Relaxed structures: Zr2TiPtSi4

Biaxial strain was applied to Zr2TiPtSi4 in the (001) plane. Positive strain is tensile. Indices refer to the conventional cell of the ordered crystal (Pm). The atoms and the rest of the lattice relaxed, so that the only stress is the imposed one.

Zr2TiPtSi4 (Pm), relaxed in r2SCAN (VASP):
{"group": "Pm", "cell": {"a": 5.037, "b": 3.717, "c": 7.18, "beta": 91.09}, "sites": [["Pt", "1b", 0.1166, 0.5, 0.9009], ["Si", "1a", 0.1324, 0, 0.5389], ["Si", "1a", 0.3579, 0, 0.0273], ["Si", "1b", 0.6485, 0.5, 0.9512], ["Si", "1b", 0.8636, 0.5, 0.4371], ["Ti", "1a", 0.8633, 0, 0.1715], ["Zr", "1a", 0.6396, 0, 0.6748], ["Zr", "1b", 0.3781, 0.5, 0.2982]]}

Zr2TiPtSi4 (Pm), relaxed in PBEsol (GPAW):
{"group": "Pm", "cell": {"a": 5.075, "b": 3.729, "c": 6.806, "beta": 91.63}, "sites": [["Pt", "1b", 0.1199, 0.5, 0.8671], ["Si", "1a", 0.1356, 0, 0.5599], ["Si", "1a", 0.3473, 0, 0.0267], ["Si", "1b", 0.6534, 0.5, 0.9536], ["Si", "1b", 0.8654, 0.5, 0.4384], ["Ti", "1a", 0.861, 0, 0.1737], ["Zr", "1a", 0.6408, 0, 0.6738], ["Zr", "1b", 0.3765, 0.5, 0.3069]]}

Zr2TiPtSi4 (Pm), -1% biaxial strain in the (001) plane, relaxed in r2SCAN (VASP):
{"group": "Pm", "cell": {"a": 4.986, "b": 3.679, "c": 7.267, "beta": 90.72}, "sites": [["Pt", "1b", 0.121, 0.5, 0.8991], ["Si", "1a", 0.1312, 0, 0.538], ["Si", "1a", 0.3595, 0, 0.029], ["Si", "1b", 0.6511, 0.5, 0.9514], ["Si", "1b", 0.8608, 0.5, 0.4376], ["Ti", "1a", 0.8641, 0, 0.1722], ["Zr", "1a", 0.6359, 0, 0.6757], ["Zr", "1b", 0.3765, 0.5, 0.297]]}

Zr2TiPtSi4 (Pm), -1% biaxial strain in the (001) plane, relaxed in PBEsol (GPAW):
{"group": "Pm", "cell": {"a": 5.025, "b": 3.692, "c": 6.937, "beta": 91.19}, "sites": [["Pt", "1b", 0.122, 0.5, 0.873], ["Si", "1a", 0.1344, 0, 0.5565], ["Si", "1a", 0.3496, 0, 0.0282], ["Si", "1b", 0.6534, 0.5, 0.9529], ["Si", "1b", 0.8641, 0.5, 0.4379], ["Ti", "1a", 0.8612, 0, 0.1733], ["Zr", "1a", 0.6388, 0, 0.674], ["Zr", "1b", 0.3767, 0.5, 0.3042]]}

Zr2TiPtSi4 (Pm), -2% biaxial strain in the (001) plane, relaxed in r2SCAN (VASP):
{"group": "Pm", "cell": {"a": 4.936, "b": 3.642, "c": 7.362, "beta": 90.48}, "sites": [["Pt", "1b", 0.124, 0.5, 0.8975], ["Si", "1a", 0.1309, 0, 0.5364], ["Si", "1a", 0.3606, 0, 0.0304], ["Si", "1b", 0.6529, 0.5, 0.9518], ["Si", "1b", 0.8582, 0.5, 0.4383], ["Ti", "1a", 0.8651, 0, 0.1728], ["Zr", "1a", 0.6335, 0, 0.6771], ["Zr", "1b", 0.3748, 0.5, 0.2957]]}

Zr2TiPtSi4 (Pm), -2% biaxial strain in the (001) plane, relaxed in PBEsol (GPAW):
{"group": "Pm", "cell": {"a": 4.975, "b": 3.655, "c": 7.054, "beta": 90.84}, "sites": [["Pt", "1b", 0.1245, 0.5, 0.8758], ["Si", "1a", 0.1336, 0, 0.5535], ["Si", "1a", 0.3513, 0, 0.0295], ["Si", "1b", 0.6542, 0.5, 0.9528], ["Si", "1b", 0.8621, 0.5, 0.438], ["Ti", "1a", 0.8615, 0, 0.1734], ["Zr", "1a", 0.6367, 0, 0.6749], ["Zr", "1b", 0.376, 0.5, 0.3021]]}

Zr2TiPtSi4 (Pm), -3% biaxial strain in the (001) plane, relaxed in r2SCAN (VASP):
{"group": "Pm", "cell": {"a": 4.885, "b": 3.605, "c": 7.465, "beta": 90.31}, "sites": [["Pt", "1b", 0.1271, 0.5, 0.8956], ["Si", "1a", 0.1311, 0, 0.5344], ["Si", "1a", 0.3612, 0, 0.0317], ["Si", "1b", 0.6547, 0.5, 0.9526], ["Si", "1b", 0.8555, 0.5, 0.439], ["Ti", "1a", 0.866, 0, 0.1735], ["Zr", "1a", 0.6319, 0, 0.6788], ["Zr", "1b", 0.3726, 0.5, 0.2943]]}

Zr2TiPtSi4 (Pm), -3% biaxial strain in the (001) plane, relaxed in PBEsol (GPAW):
{"group": "Pm", "cell": {"a": 4.924, "b": 3.618, "c": 7.166, "beta": 90.59}, "sites": [["Pt", "1b", 0.1269, 0.5, 0.8767], ["Si", "1a", 0.1334, 0, 0.5505], ["Si", "1a", 0.3526, 0, 0.0307], ["Si", "1b", 0.6555, 0.5, 0.9531], ["Si", "1b", 0.8598, 0.5, 0.4385], ["Ti", "1a", 0.8621, 0, 0.1739], ["Zr", "1a", 0.635, 0, 0.6763], ["Zr", "1b", 0.3747, 0.5, 0.3003]]}

Zr2TiPtSi4 (Pm), -3% biaxial strain in the (001) plane, other dimensions held, relaxed in r2SCAN (VASP):
{"group": "Pm", "cell": {"a": 4.885, "b": 3.605, "c": 7.176, "beta": 91.01}, "sites": [["Pt", "1b", 0.1239, 0.5, 0.8837], ["Si", "1a", 0.1325, 0, 0.544], ["Si", "1a", 0.3564, 0, 0.0293], ["Si", "1b", 0.6526, 0.5, 0.9533], ["Si", "1b", 0.8603, 0.5, 0.4399], ["Ti", "1a", 0.8644, 0, 0.1746], ["Zr", "1a", 0.6351, 0, 0.6769], ["Zr", "1b", 0.3748, 0.5, 0.2984]]}

Zr2TiPtSi4 (Pm), -3% biaxial strain in the (001) plane, other dimensions held, relaxed in PBEsol (GPAW):
{"group": "Pm", "cell": {"a": 4.924, "b": 3.618, "c": 6.803, "beta": 91.61}, "sites": [["Pt", "1b", 0.1229, 0.5, 0.8559], ["Si", "1a", 0.1362, 0, 0.5574], ["Si", "1a", 0.348, 0, 0.0284], ["Si", "1b", 0.6548, 0.5, 0.9561], ["Si", "1b", 0.8621, 0.5, 0.4414], ["Ti", "1a", 0.8637, 0, 0.1784], ["Zr", "1a", 0.6378, 0, 0.6761], ["Zr", "1b", 0.3746, 0.5, 0.3063]]}
